Sr5Ca3As2P2O2 (C2)

Sr5Ca3As2P2O2 was modelled from Sr4P2O (I4/mmm) by making a 1 + 1 superlattice of P and As (001) planes (on the ordered crystal's own axes), then replacing 37.5% of the Sr by Ca in an ordered pattern.

PBE: plane-wave DFT (VASP), gave the structure
HSE06@PBE: hybrid DFT (GPAW), at the PBE geometry
MACE-MPA-0: machine-learned potential, relaxed for itself

Computing times, on virtual CPUs of a shared server
Method | k-points | One run
PBE (VASP) | 4×4×4 | not given
HSE06@PBE (GPAW) | 2×2×2 | 4.3 min on 6 CPUs
MACE-MPA-0 | n/a | under 1 s on 1 CPU
One run is the wall time to compute the 14-atom cell from scratch, at fixed geometry with those k-points, plus any analysis of its bands, orbitals and charges, which differs between methods.

The formation energy's elemental references include orthorhombic P.

data_Sr5Ca3As2P2O2
_symmetry_space_group_name_H-M 'C2'
_symmetry_Int_Tables_number 5
_cell_length_a 6.672
_cell_length_b 16.024
_cell_length_c 6.672
_cell_angle_alpha 90
_cell_angle_beta 91.85
_cell_angle_gamma 90
loop_
_atom_site_label
_atom_site_fract_x
_atom_site_fract_y
_atom_site_fract_z
O1 0 0.0091 0.5
O2 0 0.4995 0
As1 0 0.6351 0.5
As2 0 0.1345 0
P1 0 0.8679 0
P2 0 0.3594 0.5
Sr1 0 0.8252 0.5
Sr2 0 0.3269 0
Sr3 0 0.6752 0
Ca1 0 0.1703 0.5
Ca2 0.2604 0.5017 0.2395
Sr4 0.2413 0.4968 0.7407

Property | Method and value
Band gap (eV) | PBE gives 1.07, HSE06@PBE gives 1.91
Formation energy (eV/atom) | PBE gives −1.626, MACE-MPA-0 gives −1.662
Volume per atom (Å³) | PBE gives 25.46, MACE-MPA-0 gives 25.60
Harmonic-mean electron mass (m_e) | PBE gives 0.280
Harmonic-mean hole mass (m_e) | PBE gives 0.36

In PBE the gap is indirect; the valence edge is mainly As p and P p; the conduction edge is mainly Sr d and Ca d.

At 0 K, MACE-MPA-0 finds a vibration that is very soft or unstable.